Relaxed structures: LaN

Biaxial strain was applied to LaN in the (001) plane. Positive strain is tensile. The atoms and the rest of the lattice relaxed, so that the only stress is the imposed one.

LaN (Fm-3m), +1% biaxial strain in the (001) plane, relaxed in PBEsol (GPAW):
{"group": "I4/mmm", "cell": {"a": 3.75, "c": 5.212}, "sites": [["La", "2a", 0, 0, 0], ["N", "2b", 0, 0, 0.5]]}

LaN (Fm-3m), +2% biaxial strain in the (001) plane, relaxed in PBEsol (GPAW):
{"group": "I4/mmm", "cell": {"a": 3.787, "c": 5.177}, "sites": [["La", "2a", 0, 0, 0], ["N", "2b", 0, 0, 0.5]]}

LaN (Fm-3m), +3% biaxial strain in the (001) plane, relaxed in PBEsol (GPAW):
{"group": "I4/mmm", "cell": {"a": 3.825, "c": 5.143}, "sites": [["La", "2a", 0, 0, 0], ["N", "2b", 0, 0, 0.5]]}

LaN (Fm-3m), +3% biaxial strain in the (001) plane, other dimensions held, relaxed in PBEsol (GPAW):
{"group": "I4/mmm", "cell": {"a": 3.825, "c": 5.251}, "sites": [["La", "2a", 0, 0, 0], ["N", "2b", 0, 0, 0.5]]}
